Relaxed structures: PdTiMoS6

In PdTiMoS6, one S atom in 18 (site 4 of 6) was replaced by As, Se or Sb. All runs used one cell of 27 atoms, in which the atoms and the lattice relaxed.

PdTiMoS6 (Cm), relaxed in r2SCAN+D3(BJ):
{"group": "Cm", "cell": {"a": 11.643, "b": 3.174, "c": 9.747, "beta": 114.48}, "sites": [["Mo", "2a", 0.3206, 0, 0.7104], ["Pd", "2a", 0.4969, 0.5, 0.9962], ["S", "2a", 0.0103, 0, 0.2416], ["S", "2a", 0.1653, 0.5, 0.5494], ["S", "2a", 0.2158, 0, 0.1241], ["S", "2a", 0.2779, 0.5, 0.8704], ["S", "2a", 0.34, 0, 0.4617], ["S", "2a", 0.4906, 0.5, 0.7537], ["Ti", "2a", 0.1825, 0.5, 0.2925]]}

As substituting for S (site 4 of 6) in PdTiMoS6 (Cm), 1 in 18, relaxed in r2SCAN+D3(BJ):
27
Lattice="-5.7854 -4.7428 -0.1104 -5.7854 4.7428 -0.1104 4.2259 0 -8.9711" pbc="T T T"
Pd -7.3 0 -9.086
S 0.468 -1.687 -7.891
S -5.275 0 -7.886
S 0.468 1.687 -7.891
S -2.49 -1.575 -6.974
S -8.33 0 -6.974
S -2.49 1.575 -6.974
Mo -0.688 0 -6.653
Mo -6.551 -1.492 -6.516
Mo -6.551 1.492 -6.516
S -5.293 0 -4.998
S 0.218 -1.488 -4.949
S 0.218 1.488 -4.949
As -1.827 0 -4.419
S -2.049 -3.106 -4.171
S -2.049 3.106 -4.171
Ti -6.685 0 -2.793
Ti -6.575 -3.1 -2.658
Ti -6.575 3.1 -2.658
S -4.848 -1.55 -2.279
S -4.848 1.55 -2.279
S 0.938 0 -2.06
S -7.759 -1.561 -1.292
S -7.759 1.561 -1.292
S -1.917 0 -1.147
Pd -5.752 -1.582 -0.122
Pd -5.752 1.582 -0.122

As substituting for S (site 4 of 6) in PdTiMoS6 (Cm), 1 in 18, relaxed in PBE+D3(BJ):
27
Lattice="-5.6173 -4.7167 -0.1314 -5.6173 4.7167 -0.1314 4.068 0 -8.8325" pbc="T T T"
Pd -1.501 -1.575 -8.957
Pd -7.105 0 -9.018
Pd -1.501 1.575 -8.957
S 0.508 -1.647 -7.774
S -5.067 0 -7.84
S 0.508 1.647 -7.774
S -8.134 0 -6.904
S -2.486 -1.577 -6.834
S -2.486 1.577 -6.834
Mo -6.341 -1.5 -6.472
Mo -0.688 0 -6.507
Mo -6.341 1.5 -6.472
S -5.112 0 -4.955
S 0.251 -1.5 -4.861
S 0.251 1.5 -4.861
As -2.115 0 -4.364
S -2.027 -3.113 -4.15
S -2.027 3.113 -4.15
Ti -6.497 0 -2.756
Ti -0.808 -1.617 -2.546
Ti -0.808 1.617 -2.546
S -4.669 -1.548 -2.287
S -4.669 1.548 -2.287
S 0.941 0 -2.098
S -7.591 -1.556 -1.282
S -7.591 1.556 -1.282
S -1.926 0 -1.136

Se substituting for S (site 4 of 6) in PdTiMoS6 (Cm), 1 in 18, relaxed in r2SCAN+D3(BJ):
27
Lattice="-5.8363 -4.7656 -0.1262 -5.8363 4.7656 -0.1262 4.2344 0 -8.8167" pbc="T T T"
Pd -7.398 0 -9.021
Pd -1.567 -1.591 -8.919
Pd -1.567 1.591 -8.919
S -5.376 0 -7.856
S 0.443 -1.603 -7.746
S 0.443 1.603 -7.746
S -8.367 0 -6.895
S -2.526 -1.594 -6.796
S -2.526 1.594 -6.796
Mo -6.573 -1.572 -6.468
Mo -6.573 1.572 -6.468
Mo -0.736 0 -6.38
S -5.451 0 -5.006
S 0.351 -1.57 -4.882
S 0.351 1.57 -4.882
Se -2.197 0 -4.18
S -2.003 -3.183 -4.148
S -2.003 3.183 -4.148
Ti -6.712 0 -2.746
Ti -0.866 -1.607 -2.598
Ti -0.866 1.607 -2.598
S -4.917 -1.583 -2.263
S -4.917 1.583 -2.263
S 0.908 0 -2.124
S -7.813 -1.582 -1.275
S -7.813 1.582 -1.275
S -1.956 0 -1.134

Se substituting for S (site 4 of 6) in PdTiMoS6 (Cm), 1 in 18, relaxed in PBE+D3(BJ):
27
Lattice="-5.7089 -4.7243 -0.1439 -5.7089 4.7243 -0.1439 4.1137 0 -8.7421" pbc="T T T"
Pd -7.259 0 -8.983
Pd -1.556 -1.578 -8.864
Pd -1.556 1.578 -8.864
S -5.223 0 -7.83
S 0.469 -1.589 -7.703
S 0.469 1.589 -7.703
S -8.252 0 -6.862
S -2.537 -1.581 -6.744
S -2.537 1.581 -6.744
Mo -6.451 -1.558 -6.454
Mo -6.451 1.558 -6.454
Mo -0.739 0 -6.349
S -5.322 0 -4.977
S 0.356 -1.557 -4.837
S 0.356 1.557 -4.837
Se -2.205 0 -4.161
S -2.007 -3.154 -4.129
S -2.007 3.154 -4.129
Ti -6.582 0 -2.739
Ti -0.858 -1.594 -2.573
Ti -0.858 1.594 -2.573
S -4.772 -1.568 -2.282
S -4.772 1.568 -2.282
S 0.926 0 -2.125
S -7.697 -1.569 -1.277
S -7.697 1.569 -1.277
S -1.965 0 -1.119

Sb substituting for S (site 4 of 6) in PdTiMoS6 (Cm), 1 in 18, relaxed in r2SCAN+D3(BJ) (doubtful):
27
Lattice="-5.8696 -4.7849 -0.1766 -5.8696 4.7849 -0.1766 4.1798 0 -8.7604" pbc="T T T"
Pd -1.644 -1.572 -8.885
Pd -1.644 1.572 -8.885
S -5.496 0 -7.92
S 0.363 -1.666 -7.722
S 0.363 1.666 -7.722
S -8.505 0 -6.988
S -2.607 -1.587 -6.728
S -2.607 1.587 -6.728
Mo -6.71 -1.503 -6.493
Mo -6.71 1.503 -6.493
Mo -0.751 0 -6.426
S -5.485 0 -5.031
S 0.233 -1.553 -4.865
S 0.233 1.553 -4.865
Sb -2.797 0 -4.457
S -2.049 -3.16 -4.076
S -2.049 3.16 -4.076
Ti -6.585 -3.098 -2.737
Ti -6.755 0 -2.744
Ti -6.585 3.098 -2.737
S -4.895 -1.548 -2.27
S -4.895 1.548 -2.27
S 0.987 0 -2.161
S -7.817 -1.594 -1.317
S -1.913 0 -1.314
S -7.817 1.594 -1.317
Pd -11.695 0 -0.361

Sb substituting for S (site 4 of 6) in PdTiMoS6 (Cm), 1 in 18, relaxed in PBE+D3(BJ):
27
Lattice="-5.7695 -4.7387 -0.1999 -5.7695 4.7387 -0.1999 4.0704 0 -8.6501" pbc="T T T"
Pd -1.648 -1.558 -8.8
Pd -1.648 1.558 -8.8
S -5.383 0 -7.885
S 0.383 -1.619 -7.664
S 0.383 1.619 -7.664
S -8.416 0 -6.945
S -2.627 -1.565 -6.645
S -2.627 1.565 -6.645
Mo -6.616 -1.526 -6.484
Mo -6.616 1.526 -6.484
Mo -0.774 0 -6.335
S -5.46 0 -5.001
S 0.268 -1.551 -4.813
S 0.268 1.551 -4.813
Sb -2.81 0 -4.251
S -2.065 -3.113 -4.058
S -2.065 3.113 -4.058
Ti -6.488 -3.076 -2.739
Ti -6.672 0 -2.74
Ti -6.488 3.076 -2.739
S -4.787 -1.524 -2.306
S -4.787 1.524 -2.306
S 1.004 0 -2.179
S -7.737 -1.586 -1.32
S -1.933 0 -1.281
S -7.737 1.586 -1.32
Pd -11.485 0 -0.423
